Relaxed structures: CdI2

In a sheet of CdI2, one I atom in 24 was replaced by S, Br or Te. All runs used one cell of 36 atoms, in which the atoms and the in-plane lattice relaxed.

S substituting for I in a sheet of CdI2, 1 in 24, spin-polarized, relaxed in r2SCAN:
36
Lattice="-12.8348 7.4102 0 0 -14.8204 0 0 0 16.5007" pbc="T T F"
I -2.092 -13.573 6.516
I -4.286 -9.876 6.493
I -8.591 -9.846 6.516
I -6.464 -6.162 6.516
I -2.139 -6.175 6.48
I -12.822 -2.517 6.516
I -8.569 -2.517 6.516
I -4.271 -2.466 6.493
I -10.696 1.227 6.493
I -6.417 1.235 6.48
I -12.8 4.974 6.516
S -10.696 -6.175 7.301
Cd -2.14 -11.115 8.238
Cd -4.293 -7.401 8.194
Cd 0 -7.427 8.194
Cd -6.417 -3.705 8.238
Cd -2.124 -3.697 8.194
Cd -8.556 -0.017 8.194
Cd -4.264 0.009 8.194
Cd -10.696 3.704 8.238
Cd -6.432 3.713 8.194
Cd -12.804 -7.392 8.278
Cd -8.588 -7.392 8.278
Cd -10.696 -3.741 8.278
I -6.431 -8.638 9.927
I -2.151 -8.631 9.921
I -0.006 -4.957 9.921
I -4.26 -4.937 9.921
I -10.696 -1.25 9.927
I -6.406 -1.221 9.921
I -2.126 -1.227 9.927
I -8.55 2.453 9.921
I -4.296 2.473 9.921
I -0.057 -12.317 10.052
I -8.5 -4.907 10.052
I -10.696 6.109 10.052

S substituting for I in a sheet of CdI2, 1 in 24, spin-polarized, relaxed in PBEsol:
36
Lattice="-12.6312 7.2926 0 0 -14.5853 0 0 0 16.5007" pbc="T T F"
I -2.061 -13.36 6.529
I -8.451 -9.69 6.529
I -4.217 -9.719 6.503
I -6.36 -6.068 6.529
I -2.105 -6.077 6.491
I -12.617 -2.474 6.529
I -8.435 -2.474 6.529
I -4.203 -2.427 6.503
I -10.526 1.207 6.503
I -6.316 1.215 6.491
I -12.601 4.895 6.529
S -10.526 -6.077 7.317
Cd -2.114 -10.934 8.228
Cd -4.227 -7.28 8.193
Cd -0.003 -7.313 8.193
Cd -6.307 -3.641 8.228
Cd -2.086 -3.639 8.193
Cd -8.418 -0.02 8.193
Cd -4.194 0.013 8.193
Cd -10.526 3.637 8.228
Cd -6.335 3.654 8.193
Cd -12.593 -7.27 8.281
Cd -8.459 -7.27 8.281
Cd -10.526 -3.691 8.281
I -6.336 -8.496 9.912
I -2.124 -8.491 9.911
I -4.186 -4.854 9.911
I -0.005 -4.887 9.911
I -10.526 -1.239 9.912
I -6.297 -1.198 9.911
I -2.085 -1.204 9.912
I -8.415 2.406 9.911
I -4.235 2.439 9.911
I -0.079 -12.109 10.046
I -8.342 -4.816 10.046
I -10.526 5.986 10.046

Br substituting for I in a sheet of CdI2, 1 in 24, relaxed in r2SCAN:
36
Lattice="-12.8286 7.4066 0 0 -14.8132 0 0 0 16.5007" pbc="T T F"
I -2.09 -13.579 6.531
I -4.278 -9.874 6.511
I -8.576 -9.834 6.531
I -6.462 -6.172 6.531
I -2.138 -6.172 6.512
I -12.804 -2.51 6.531
I -8.577 -2.51 6.531
I -4.274 -2.468 6.511
I -10.691 1.232 6.511
I -6.414 1.234 6.512
I -12.805 4.98 6.531
Br -10.691 -6.172 6.809
Cd -6.424 -11.099 8.226
Cd -2.138 -11.11 8.243
Cd -4.29 -7.404 8.226
Cd -6.415 -3.704 8.243
Cd -2.129 -3.692 8.226
Cd -12.824 -0.013 8.226
Cd -8.557 -0.013 8.226
Cd -4.262 0.003 8.226
Cd -10.691 3.704 8.243
Cd -12.797 -7.389 8.278
Cd -8.584 -7.389 8.278
Cd -10.691 -3.739 8.278
I -2.139 -8.638 9.945
I -4.273 -4.939 9.945
I -0.003 -4.94 9.945
I -6.414 -1.231 9.945
I -8.55 2.466 9.945
I -4.28 2.468 9.945
I -0.009 -12.339 9.997
I -6.41 -8.644 9.96
I -8.544 -4.933 9.997
I -10.691 -1.229 9.96
I -2.143 -1.237 9.96
I -10.691 6.162 9.997

Br substituting for I in a sheet of CdI2, 1 in 24, relaxed in PBEsol:
36
Lattice="-12.6276 7.2905 0 0 -14.5811 0 0 0 16.5007" pbc="T T F"
I -2.061 -13.366 6.543
I -8.44 -9.682 6.543
I -4.21 -9.72 6.525
I -6.358 -6.076 6.543
I -2.105 -6.075 6.526
I -12.605 -2.468 6.543
I -8.441 -2.468 6.543
I -4.209 -2.43 6.525
I -10.523 1.214 6.525
I -6.314 1.215 6.526
I -12.606 4.899 6.543
Br -10.523 -6.075 6.803
Cd -6.323 -10.926 8.228
Cd -2.106 -10.935 8.244
Cd -4.223 -7.288 8.228
Cd -6.312 -3.644 8.244
Cd -2.095 -3.635 8.228
Cd -12.623 -0.013 8.228
Cd -8.423 -0.013 8.228
Cd -4.196 0.003 8.228
Cd -10.523 3.644 8.244
Cd -12.599 -7.274 8.274
Cd -8.447 -7.274 8.274
Cd -10.523 -3.678 8.274
I -6.31 -8.508 9.949
I -2.107 -8.501 9.936
I -4.204 -4.861 9.936
I -0.003 -4.864 9.936
I -10.523 -1.211 9.949
I -6.312 -1.211 9.936
I -2.108 -1.217 9.949
I -8.416 2.426 9.936
I -4.214 2.43 9.936
I -0.009 -12.146 9.981
I -8.409 -4.855 9.981
I -10.523 6.065 9.981

Te substituting for I in a sheet of CdI2, 1 in 24, spin-polarized, relaxed in r2SCAN:
36
Lattice="-12.8204 7.4019 0 0 -14.8038 0 0 0 16.5007" pbc="T T F"
I -2.108 -13.55 6.526
I -4.283 -9.864 6.514
I -0.003 -9.904 6.526
I -2.137 -6.168 6.496
I -6.439 -6.148 6.526
I -8.544 -2.502 6.526
I -4.264 -2.462 6.514
I -10.684 1.223 6.514
I -6.41 1.234 6.496
I -12.789 4.949 6.526
I -8.578 4.949 6.526
Te -10.684 -6.168 6.6
Cd -6.424 -11.093 8.218
Cd -4.289 -7.395 8.218
Cd -2.123 -3.691 8.218
Cd -12.819 -0.017 8.218
Cd -8.549 -0.017 8.218
Cd -4.258 0.007 8.218
Cd -2.131 -11.106 8.262
Cd -12.732 -7.351 8.307
Cd -8.636 -7.351 8.307
Cd -10.684 -3.804 8.307
Cd -6.416 -3.704 8.262
Cd -10.684 3.708 8.262
I -6.452 -8.612 9.931
I -2.157 -8.62 9.945
I -0.003 -4.959 9.945
I -4.25 -4.925 9.945
I -10.684 -1.281 9.931
I -6.39 -1.218 9.945
I -2.095 -1.21 9.931
I -8.544 2.442 9.945
I -4.297 2.477 9.945
I -0.054 -12.305 10.081
I -8.493 -4.903 10.081
I -10.684 6.106 10.081

Te substituting for I in a sheet of CdI2, 1 in 24, spin-polarized, relaxed in PBEsol:
36
Lattice="-12.6016 7.2755 0 0 -14.5511 0 0 0 16.5007" pbc="T T F"
I -2.07 -13.323 6.535
I -8.43 -9.682 6.535
I -4.203 -9.699 6.523
I -2.1 -6.063 6.499
I -6.331 -6.047 6.535
I -12.6 -2.46 6.535
I -8.403 -2.46 6.535
I -4.198 -2.424 6.523
I -10.501 1.21 6.523
I -6.301 1.213 6.499
I -12.572 4.869 6.535
Te -10.501 -6.063 6.626
Cd -4.217 -7.267 8.214
Cd 0.001 -7.294 8.214
Cd -2.085 -3.628 8.214
Cd -8.402 -0.018 8.214
Cd -4.184 0.008 8.214
Cd -6.316 3.647 8.214
Cd -2.089 -10.92 8.261
Cd -12.506 -7.221 8.314
Cd -8.496 -7.221 8.314
Cd -10.501 -3.748 8.314
Cd -6.312 -3.644 8.261
Cd -10.501 3.65 8.261
I -6.346 -8.462 9.918
I -2.122 -8.469 9.933
I -0.005 -4.879 9.933
I -4.173 -4.841 9.933
I -10.501 -1.265 9.918
I -6.279 -1.194 9.933
I -2.055 -1.186 9.918
I -8.396 2.397 9.933
I -4.228 2.435 9.933
I -0.064 -12.089 10.084
I -8.337 -4.813 10.084
I -10.501 5.989 10.084
